Relaxed structures: TiCo

Films of TiCo with (010) faces were cut to different thicknesses. Each has the bulk's composition, and bare surfaces. The in-plane lattice was held at the bulk's, and all atoms relaxed.

The (010) surface of TiCo (Pnma), 6.1 Å film, relaxed in r2SCAN:
12
Lattice="4.86 0 0 0 5.2229 0 0 0 17.0665" pbc="T T F"
Co 3.006 0.433 6.543
Co 4.284 3.045 6.543
Ti 0.523 0.793 6.587
Ti 1.907 3.404 6.587
Ti 3.133 1.667 8.533
Co 0.861 2.269 8.533
Ti 4.157 4.278 8.533
Co 1.569 4.88 8.533
Co 3.006 0.433 10.523
Ti 0.523 0.793 10.48
Co 4.284 3.045 10.523
Ti 1.907 3.404 10.48

The (010) surface of TiCo (Pnma), 6.1 Å film, relaxed in PBEsol:
12
Lattice="4.8344 0 0 0 5.1981 0 0 0 17.0665" pbc="T T F"
Co 2.991 0.408 6.558
Ti 0.518 0.793 6.59
Co 4.261 3.007 6.558
Ti 1.899 3.392 6.59
Ti 3.122 1.673 8.533
Co 0.866 2.283 8.533
Ti 4.13 4.272 8.533
Co 1.551 4.882 8.533
Co 2.991 0.408 10.508
Ti 0.518 0.793 10.477
Co 4.261 3.007 10.508
Ti 1.899 3.392 10.477

The (010) surface of TiCo (Pnma), 8.1 Å film, relaxed in r2SCAN:
16
Lattice="4.86 0 0 0 5.2229 0 0 0 19.0997" pbc="T T F"
Ti 0.338 0.838 6.485
Ti 2.092 3.45 6.485
Co 2.865 0.731 6.605
Co 4.425 3.343 6.605
Co 0.861 2.268 8.417
Co 1.569 4.88 8.417
Ti 3.176 1.769 8.64
Ti 4.114 4.381 8.64
Ti 0.746 0.842 10.46
Ti 1.684 3.453 10.46
Co 3.291 0.343 10.683
Co 3.999 2.955 10.683
Co 0.435 1.88 12.495
Co 1.995 4.492 12.495
Ti 2.768 1.773 12.615
Ti 4.522 4.385 12.615

The (010) surface of TiCo (Pnma), 8.1 Å film, relaxed in PBEsol (doubtful: this method may have relaxed the cell to another structure than the given one):
16
Lattice="4.8344 0 0 0 5.1981 0 0 0 19.0997" pbc="T T F"
Co 3.022 0.488 6.554
Ti 0.547 0.861 6.592
Co 4.229 3.087 6.554
Ti 1.87 3.46 6.592
Ti 3.082 1.746 8.536
Co 0.79 2.3 8.526
Ti 4.17 4.345 8.536
Co 1.627 4.899 8.526
Co 3.207 0.299 10.574
Ti 0.664 0.853 10.564
Co 4.045 2.898 10.574
Ti 1.753 3.452 10.564
Ti 2.965 1.738 12.508
Co 0.605 2.111 12.546
Ti 4.287 4.337 12.508
Co 1.812 4.71 12.546

The (010) surface of TiCo (Pnma), 10.2 Å film, relaxed in r2SCAN:
20
Lattice="4.86 0 0 0 5.2229 0 0 0 21.133" pbc="T T F"
Ti 0.326 0.784 6.501
Ti 2.104 3.395 6.501
Co 2.841 0.651 6.59
Co 4.449 3.262 6.59
Co 0.863 2.178 8.429
Co 1.567 4.79 8.429
Ti 3.157 1.693 8.624
Ti 4.133 4.304 8.624
Co 3.14 0.217 10.566
Ti 0.68 0.782 10.566
Co 4.15 2.828 10.566
Ti 1.75 3.394 10.566
Ti 3.157 1.693 12.509
Ti 4.133 4.304 12.509
Co 0.863 2.178 12.704
Co 1.567 4.79 12.704
Co 2.841 0.651 14.543
Co 4.449 3.262 14.543
Ti 0.326 0.784 14.632
Ti 2.104 3.395 14.632

The (010) surface of TiCo (Pnma), 10.2 Å film, relaxed in PBEsol (doubtful: this method may have relaxed the cell to another structure than the given one):
20
Lattice="4.8344 0 0 0 5.1981 0 0 0 21.133" pbc="T T F"
Co 2.987 0.469 6.566
Ti 0.498 0.8 6.591
Co 4.265 3.068 6.566
Ti 1.919 3.399 6.591
Co 0.833 2.273 8.515
Co 1.584 4.873 8.515
Ti 3.106 1.694 8.555
Ti 4.146 4.293 8.555
Co 3.127 0.267 10.566
Ti 0.627 0.815 10.566
Co 4.125 2.866 10.566
Ti 1.79 3.414 10.566
Ti 3.106 1.694 12.578
Co 0.833 2.273 12.618
Ti 4.146 4.293 12.578
Co 1.584 4.873 12.618
Ti 0.498 0.8 14.542
Ti 1.919 3.399 14.542
Co 2.987 0.469 14.567
Co 4.265 3.068 14.567

The (010) surface of TiCo (Pnma), 12.2 Å film, relaxed in r2SCAN:
24
Lattice="4.86 0 0 0 5.2229 0 0 0 23.1662" pbc="T T F"
Ti 0.318 0.876 6.499
Ti 2.112 3.487 6.499
Co 2.834 0.752 6.583
Co 4.456 3.363 6.583
Co 0.862 2.267 8.417
Co 1.568 4.879 8.417
Ti 3.157 1.782 8.628
Ti 4.133 4.394 8.628
Co 3.173 0.32 10.571
Ti 0.669 0.854 10.551
Co 4.117 2.932 10.571
Ti 1.761 3.466 10.551
Ti 3.099 1.757 12.615
Co 0.743 2.291 12.595
Ti 4.191 4.369 12.615
Co 1.687 4.902 12.595
Ti 0.727 0.829 14.538
Ti 1.703 3.441 14.538
Co 3.292 0.344 14.749
Co 3.998 2.956 14.749
Co 0.404 1.86 16.583
Co 2.026 4.471 16.583
Ti 2.748 1.736 16.668
Ti 4.542 4.347 16.668

The (010) surface of TiCo (Pnma), 12.2 Å film, relaxed in PBEsol:
24
Lattice="4.8344 0 0 0 5.1981 0 0 0 23.1662" pbc="T T F"
Ti 0.358 0.855 6.543
Ti 2.059 3.454 6.543
Co 2.864 0.676 6.596
Co 4.387 3.275 6.596
Co 0.85 2.285 8.464
Co 1.567 4.884 8.464
Ti 3.13 1.765 8.621
Ti 4.122 4.364 8.621
Co 3.159 0.31 10.575
Ti 0.658 0.855 10.555
Co 4.092 2.909 10.575
Ti 1.759 3.454 10.555
Ti 3.076 1.744 12.611
Co 0.742 2.289 12.591
Ti 4.176 4.343 12.611
Co 1.675 4.888 12.591
Ti 0.713 0.834 14.545
Ti 1.705 3.433 14.545
Co 3.268 0.314 14.702
Co 3.984 2.913 14.702
Ti 2.776 1.744 16.623
Co 0.447 1.923 16.57
Ti 4.476 4.343 16.623
Co 1.97 4.522 16.57
